Relaxed structures: SnS2

Biaxial strain was applied to SnS2 in the (0001) plane. Positive strain is tensile. The atoms and the rest of the lattice relaxed, so that the only stress is the imposed one.

SnS2 (P-3m1), +2% biaxial strain in the (0001) plane, relaxed in PBE+D3(BJ) (VASP):
{"group": "P-3m1", "cell": {"a": 3.741, "c": 5.686}, "sites": [["S", "2d", "1/3", "2/3", 0.2554], ["Sn", "1a", 0, 0, 0]]}

SnS2 (P-3m1), +3% biaxial strain in the (0001) plane, relaxed in PBE+D3(BJ) (VASP):
{"group": "P-3m1", "cell": {"a": 3.778, "c": 5.622}, "sites": [["S", "2d", "1/3", "2/3", 0.2559], ["Sn", "1a", 0, 0, 0]]}

SnS2 (P-3m1), +3% biaxial strain in the (0001) plane, other dimensions held, relaxed in PBE+D3(BJ) (VASP):
{"group": "P-3m1", "cell": {"a": 3.778, "c": 5.804}, "sites": [["S", "2d", "1/3", "2/3", 0.2487], ["Sn", "1a", 0, 0, 0]]}
